Relaxed structures: SbSeO

Sheets with different numbers of (001) layers were taken from layered SbSeO, stacked as in the bulk. Indices refer to the conventional cell of the ordered crystal (C2). Each sheet stands free in vacuum, and its atoms and in-plane lattice relaxed.

SbSeO (C2), relaxed in r2SCAN+D3(BJ):
{"group": "C2", "cell": {"a": 14.976, "b": 3.986, "c": 4.331, "beta": 98.27}, "sites": [["O", "4c", 0.2496, 0.9904, 0.7145], ["Sb", "4c", 0.1638, 0.8756, 0.3308], ["Se", "4c", 0.07, 0.4625, 0.6622]]}

A sheet of SbSeO (C2), 1 layer, relaxed in rVV10:
6
Lattice="7.7257 0.0521 0 -0.9481 3.6565 0 0 0 14.8846" pbc="T T F"
O 3.797 1.197 6.48
Se 0.549 2.31 6.595
Sb 4.574 3.378 6.808
Sb 2.574 0.909 8.077
Se 6.611 1.931 8.289
O 3.366 3.036 8.405

A sheet of SbSeO (C2), 1 layer, relaxed in r2SCAN+D3(BJ):
6
Lattice="7.5897 0.0562 0 -0.9289 3.5826 0 0 0 14.8846" pbc="T T F"
O 3.715 1.146 6.516
Se 0.568 2.261 6.643
Sb 4.474 3.343 6.779
Sb 2.534 0.929 8.106
Se 6.474 1.881 8.242
O 3.336 2.959 8.369

A sheet of SbSeO (C2), 2 layers, relaxed in rVV10:
12
Lattice="7.864 0.0091 0 -0.9864 3.8043 0 0 0 19.0895" pbc="T T F"
O 3.819 1.073 6.401
Se 0.635 2.341 6.593
Sb 4.528 3.675 6.662
Sb 2.641 1.115 8.067
Se 6.677 1.917 8.101
O 3.549 3.027 8.317
O 4.283 1.188 10.772
Se 1.102 2.501 10.989
Sb 5.019 3.762 11.022
Sb 3.112 1.278 12.427
Se 7.162 2.003 12.496
O 4.01 3.153 12.689

A sheet of SbSeO (C2), 2 layers, relaxed in r2SCAN+D3(BJ):
12
Lattice="7.68 -0.0526 0 -0.9932 3.8305 0 0 0 19.0895" pbc="T T F"
O 3.61 0.978 6.413
Se 0.486 2.274 6.548
Sb 4.284 3.695 6.682
Sb 2.428 1.14 8.003
Se 6.42 1.841 8.083
O 3.35 2.944 8.263
O 4.288 1.143 10.826
Se 1.148 2.518 11.007
Sb 5.97 0.014 11.086
Sb 3.107 1.345 12.408
Se 7.116 1.949 12.542
O 4.022 3.129 12.676

A sheet of SbSeO (C2), 3 layers, relaxed in rVV10:
18
Lattice="7.8925 -0.0052 0 -0.997 3.8449 0 0 0 23.2945" pbc="T T F"
O 3.908 1.108 6.394
Se 0.711 2.42 6.573
Sb 4.596 3.76 6.643
Sb 2.709 1.192 8.049
Se 6.811 1.894 8.086
O 3.637 3.092 8.3
O 4.233 1.43 10.7
Sb 5.107 3.354 10.876
Se 1.121 2.635 10.95
Se 7.124 2.14 12.344
Sb 3.291 0.832 12.418
O 3.993 3.42 12.594
O 4.703 1.317 14.995
Sb 6.437 0.107 15.245
Se 1.514 2.572 15.209
Sb 3.54 1.434 16.651
Se -0.306 2.157 16.722
O 4.433 3.296 16.9

A sheet of SbSeO (C2), 3 layers, relaxed in r2SCAN+D3(BJ):
18
Lattice="7.7027 -0.0835 0 -1.0111 3.8993 0 0 0 23.2945" pbc="T T F"
O 3.642 1.016 6.403
Se 0.494 2.373 6.534
Sb 4.279 3.794 6.651
Sb 2.441 1.233 7.977
Se 6.503 1.762 8.082
O 3.373 3.024 8.234
O 4.109 1.429 10.731
Se 1.027 2.678 10.913
Sb 4.998 3.239 10.942
Sb 3.212 0.695 12.353
Se 6.955 2.135 12.382
O 3.858 3.445 12.564
O 4.737 1.297 15.061
Se 1.604 2.572 15.213
Sb 6.422 0.184 15.318
Sb 3.571 1.53 16.644
Se -0.133 2.211 16.76
O 4.467 3.311 16.892

A sheet of SbSeO (C2), 4 layers, relaxed in rVV10:
24
Lattice="7.9102 -0.004 0 -0.9986 3.8512 0 0 0 27.4994" pbc="T T F"
O 3.931 1.123 6.387
Se 0.731 2.438 6.566
Sb 4.617 3.783 6.63
Sb 2.731 1.212 8.042
Se 6.839 1.912 8.068
O 3.663 3.11 8.29
O 4.239 1.441 10.676
Sb 5.116 3.355 10.845
Se 1.123 2.68 10.926
Se 7.153 2.097 12.298
Sb 3.298 0.854 12.407
O 4.003 3.449 12.569
O 4.729 1.582 14.931
Sb 5.608 3.508 15.092
Se 1.635 2.721 15.201
Se -0.29 2.313 16.573
Sb 3.802 0.959 16.654
O 4.5 3.563 16.823
O 5.19 1.451 19.21
Se 1.999 2.712 19.432
Sb 6.927 0.245 19.457
Sb 4.031 1.576 20.869
Se 0.17 2.292 20.934
O 4.924 3.436 21.113

A sheet of SbSeO (C2), 4 layers, relaxed in r2SCAN+D3(BJ):
24
Lattice="7.7102 -0.087 0 -1.0137 3.9096 0 0 0 27.4994" pbc="T T F"
O 3.548 1.012 6.387
Se 0.399 2.372 6.519
Sb 4.181 3.799 6.628
Sb 2.349 1.235 7.962
Se 6.415 1.746 8.062
O 3.283 3.025 8.215
O 3.996 1.409 10.692
Se 0.895 2.743 10.855
Sb 4.895 3.209 10.906
Sb 3.107 0.694 12.329
Se 6.871 2.015 12.307
O 3.747 3.448 12.526
O 4.698 1.608 14.974
Se 1.65 2.748 15.193
Sb 5.581 3.422 15.17
Sb 3.81 0.842 16.593
Se -0.177 2.465 16.644
O 4.457 3.615 16.807
O 5.308 1.464 19.285
Se 2.179 2.734 19.438
Sb 6.995 0.354 19.538
Sb 4.148 1.704 20.871
Se 0.436 2.381 20.98
O 5.042 3.485 21.113
